Relaxed structures: Ti8Ir2Ga

Films of Ti8Ir2Ga were cut with (001), (100) or (110) faces. Each has the bulk's composition, and bare surfaces. Indices refer to the conventional cell of the ordered crystal (C2/m). The in-plane lattice was held at the bulk's, and all atoms relaxed.

Ti8Ir2Ga (C2/m), relaxed in PBEsol:
{"group": "C2/m", "cell": {"a": 12.994, "b": 4.387, "c": 6.845, "beta": 119.62}, "sites": [["Ga", "2a", 0, 0, 0], ["Ir", "4i", 0.2268, 0.5, 0.6336], ["Ti", "4i", 0.0564, 0.5, 0.7269], ["Ti", "4i", 0.0934, 0, 0.4569], ["Ti", "4i", 0.1383, 0.5, 0.1909], ["Ti", "4i", 0.1889, 0, 0.9286]]}

The (001) surface of Ti8Ir2Ga (C2/m), 11.9 Å film, relaxed in r2SCAN:
22
Lattice="4.4398 0 0 -2.2199 6.5478 0 0 0 24.3878" pbc="T T F"
Ti 2.22 3.531 6.592
Ir 2.22 1.124 7.329
Ti 0 5.031 7.535
Ti 0 2.116 8.039
Ti 2.22 5.705 8.521
Ga 2.22 3.148 9.32
Ti 2.22 0.456 9.622
Ti 0 4.342 10.355
Ti 0 1.498 10.875
Ir 2.22 5.465 11.387
Ti 2.22 2.808 11.974
Ti 2.22 0.062 12.414
Ir 0 3.952 13.001
Ti 0 1.372 13.513
Ti 2.22 5.076 14.033
Ti 2.22 2.413 14.766
Ga 0 6.27 15.068
Ti 0 3.713 15.867
Ti 0 0.754 16.348
Ti 2.22 4.386 16.853
Ir 2.22 1.746 17.059
Ti 0 5.887 17.795

The (001) surface of Ti8Ir2Ga (C2/m), 11.9 Å film, relaxed in PBEsol:
22
Lattice="4.3867 0 0 -2.1934 6.497 0 0 0 24.3878" pbc="T T F"
Ti 2.193 3.474 6.629
Ir 2.193 1.045 7.343
Ti 0 4.92 7.594
Ti 0 2.057 8.055
Ti 2.193 5.653 8.551
Ga 2.193 3.104 9.322
Ti 2.193 0.435 9.653
Ti 0 4.301 10.375
Ti 0 1.497 10.873
Ir 2.193 5.425 11.392
Ti 2.193 2.786 11.967
Ti 2.193 0.062 12.42
Ir 0 3.919 12.995
Ti 0 1.351 13.515
Ti 2.193 5.044 14.013
Ti 2.193 2.412 14.734
Ga 0 6.241 15.065
Ti 0 3.691 15.837
Ti 0 0.79 16.332
Ti 2.193 4.425 16.794
Ir 2.193 1.802 17.045
Ti 0 5.87 17.758

The (100) surface of Ti8Ir2Ga (C2/m), 11.3 Å film, relaxed in r2SCAN:
22
Lattice="4.4398 0 0 0 6.9111 0 0 0 23.7731" pbc="T T F"
Ir 0 5.973 6.814
Ti 2.22 1.559 7.033
Ti 0 3.596 7.581
Ti 2.22 5.773 7.947
Ti 0 0.891 8.383
Ga 2.22 3.263 9.064
Ti 0 5.449 9.711
Ti 2.22 0.684 10.094
Ti 0 2.818 10.638
Ti 2.22 4.947 11.22
Ir 0 0.322 11.639
Ir 2.22 2.492 12.134
Ti 0 4.778 12.553
Ti 2.22 6.907 13.135
Ti 0 2.13 13.679
Ti 2.22 4.276 14.062
Ga 0 6.463 14.709
Ti 2.22 1.923 15.39
Ti 0 3.952 15.826
Ti 2.22 6.129 16.192
Ti 0 1.255 16.74
Ir 2.22 3.752 16.959

The (100) surface of Ti8Ir2Ga (C2/m), 11.3 Å film, relaxed in PBEsol:
22
Lattice="4.3867 0 0 0 6.8447 0 0 0 23.7731" pbc="T T F"
Ir 0 6.073 6.833
Ti 2.193 1.538 7
Ti 0 3.638 7.51
Ti 2.193 5.751 7.962
Ti 0 0.984 8.452
Ga 2.193 3.236 9.025
Ti 0 5.401 9.686
Ti 2.193 0.7 10.115
Ti 0 2.803 10.654
Ti 2.193 4.899 11.213
Ir 0 0.32 11.627
Ir 2.193 2.467 12.146
Ti 0 4.733 12.56
Ti 2.193 6.828 13.119
Ti 0 2.088 13.658
Ti 2.193 4.231 14.087
Ga 0 6.396 14.748
Ti 2.193 1.803 15.322
Ti 0 3.881 15.811
Ti 2.193 5.994 16.263
Ti 0 1.249 16.773
Ir 2.193 3.559 16.94

The (110) surface of Ti8Ir2Ga (C2/m), 8.2 Å film, relaxed in r2SCAN:
22
Lattice="6.9111 -0.0151 0 -3.2551 6.0997 0 0 0 20.7162" pbc="T T F"
Ti -0.834 6.074 6.486
Ti 3.061 5.421 7.066
Ti -1.847 3.578 7.375
Ir 0.654 4.434 7.464
Ti 2.496 2.586 7.999
Ga -0.055 1.79 8.188
Ti 4.339 0.632 8.567
Ti -1.611 5.815 8.996
Ir 2.889 4.714 9.483
Ti 0.35 3.911 9.895
Ti 4.637 2.958 10.004
Ti 2.263 1.815 10.713
Ti -0.36 0.878 10.822
Ir 4.011 0.06 11.233
Ti -1.654 5.073 11.72
Ti 2.561 4.142 12.149
Ga 0.045 2.999 12.528
Ti 4.405 2.188 12.717
Ir 6.247 0.34 13.252
Ti 1.837 1.211 13.342
Ti 0.584 5.453 13.651
Ti -2.431 4.814 14.23

The (110) surface of Ti8Ir2Ga (C2/m), 8.2 Å film, relaxed in PBEsol:
22
Lattice="6.8447 -0.0003 0 -3.2108 6.0591 0 0 0 20.7162" pbc="T T F"
Ti 2.38 0.011 6.544
Ti 3.057 5.403 7.093
Ti -1.827 3.574 7.436
Ir 0.662 4.413 7.478
Ti 2.494 2.59 8.019
Ga -0.034 1.78 8.207
Ti 4.313 0.643 8.593
Ti -1.562 5.786 9.018
Ir 2.876 4.688 9.499
Ti 0.364 3.898 9.899
Ti 4.618 2.923 10.039
Ti 2.226 1.839 10.677
Ti -0.364 0.864 10.817
Ir 3.968 0.074 11.217
Ti -1.649 5.035 11.699
Ti 2.532 4.119 12.123
Ga 0.034 2.982 12.51
Ti 4.35 2.172 12.697
Ir 6.182 0.349 13.238
Ti 1.827 1.188 13.28
Ti 0.577 5.417 13.623
Ti -2.38 4.752 14.172
